Relaxed structures: NaCl

The outermost plane of Na on both faces of a (110) film of NaCl was replaced by Li, K or Ag. The film has 8 atoms in its cell. They relaxed, at the in-plane lattice that an earlier step gave it.

A (110) film of NaCl, about 8 Å thick, relaxed in PBE (GPAW):
8
Lattice="4.0195 0 0 0 5.6845 0 0 0 19.0293" pbc="T T F"
Cl 2.01 0 6.474
Na 2.01 2.842 6.716
Na 0 0 8.349
Cl 0 2.842 8.528
Cl 2.01 0 10.502
Na 2.01 2.842 10.68
Na 0 0 12.313
Cl 0 2.842 12.556

A (110) film of NaCl, about 8 Å thick, with Li for the outermost Na, relaxed in PBE (GPAW):
8
Lattice="4.0195 0 0 0 5.6845 0 0 0 19.09" pbc="T T F"
Cl 2.01 0 6.654
Li 2.01 2.842 7.048
Na 0 0 8.36
Cl 0 2.842 8.397
Cl 2.01 0 10.693
Na 2.01 2.842 10.73
Li 0 0 12.043
Cl 0 2.842 12.436

A (110) film of NaCl, about 8 Å thick, with K for the outermost Na, relaxed in PBE (GPAW):
8
Lattice="4.0195 0 0 0 5.6845 0 0 0 19.09" pbc="T T F"
Cl 2.01 0 6.384
K 2.01 2.842 6.364
Na 0 0 8.428
Cl 0 2.842 8.633
Cl 2.01 0 10.458
Na 2.01 2.842 10.662
K 0 0 12.726
Cl 0 2.842 12.706

A (110) film of NaCl, about 8 Å thick, with Ag for the outermost Na, relaxed in PBE (GPAW):
8
Lattice="4.0195 0 0 0 5.6845 0 0 0 19.09" pbc="T T F"
Cl 2.01 0 6.501
Ag 2.01 2.842 6.823
Na 0 0 8.306
Cl 0 2.842 8.569
Cl 2.01 0 10.521
Na 2.01 2.842 10.784
Ag 0 0 12.267
Cl 0 2.842 12.589
